ScGa2CrO6 (R3)

ScGa2CrO6 was modelled from ScIn2CrO6 (R3) by replacing In by Ga.

HSE06: hybrid DFT (our DFT code), gave the structure
r2SCAN: meta-GGA DFT (our DFT code), relaxed for itself
PET-OMat-S: machine-learned potential, relaxed for itself

Computing times, on virtual CPUs of a shared AMD EPYC server
Method | k-points | One run
HSE06 (our DFT code) | 4×4×4 | 88 s on 2 CPUs
r2SCAN (our DFT code) | 6×6×6 | 1.7 min on 1 CPU
mBJ (VASP) | 6×6×6 | not given
B3PW91 (VASP) | 3×3×3 | not given
PET-OMat-S | n/a | under 1 s on 1 CPU
PBEsol+DMFT (w2dynamics) | 8×8×8 | not given
One run is the wall time to compute the 10-atom cell from scratch, at fixed geometry with those k-points, plus any analysis of its bands, orbitals and charges, which differs between methods. Semilocal runs correct the energies, forces and stresses of HSE06 (our DFT code) and B3PW91 (VASP) for a coarse k-mesh, and a single run's time leaves them out. DMFT's k-points and times are for primitive cells, which can have fewer atoms, and one run covers its bands and all the iterations of its loop.

Bulk ScGa2CrO6 was computed with parallel spins. At its relaxed geometry under PBEsol, the lower of two antiparallel starts ends within 15 meV per magnetic atom, so the true order is left open.

Band gap (eV): HSE06 gives 4.66, r2SCAN gives 3.05
Formation energy (eV/atom): HSE06 gives −2.458, r2SCAN gives −2.569
Spin moment per atom (μB): HSE06 gives 0.30, r2SCAN gives 0.30
Volume per atom (Å³): HSE06 gives 10.17, r2SCAN gives 10.19, PET-OMat-S gives 10.65
Bulk modulus (GPa): HSE06 gives 214, r2SCAN gives 212, PET-OMat-S gives 181
Shear modulus (GPa): HSE06 gives 96, r2SCAN gives 93, PET-OMat-S gives 81

PBEsol in our DFT code disagrees on the band gap, giving 1.74 eV. Dynamical mean-field theory (PBEsol+DMFT in w2dynamics; U = 5.7 eV and J = 0.7 eV on Cr d; a static U of 8 eV on O p) describes the paramagnet at 600 K. Such results depend on U and J. The paramagnet is an insulator, but the Monte Carlo doesn't settle the size of its gap. It has unscreened d moments of up to 2.9 μB.

At 0 K, PBEsol in our DFT code finds no imaginary vibration at the zone centre.

The crystal is trigonal (R3). Its primitive cell in extended XYZ format, in Å:
10
Lattice="2.5363 1.4643 4.5616 -2.5363 1.4643 4.5616 0 -2.9287 4.5616" pbc="T T T"
O 0.799 1.581 7.681
O 0.969 -1.482 7.681
O -1.768 -0.099 7.681
O 1.5 -0.086 5.45
O -0.825 -1.256 5.45
O -0.676 1.342 5.45
Sc 0 0 0.048
Cr 0 0 6.739
Ga 0 0 10.869
Ga 0 0 3.905

Sc has 6 O at 2.04 to 2.16 Å; Cr has 6 O at 1.98 to 2.01 Å; Ga has 6 O at 1.91 to 2.15 Å.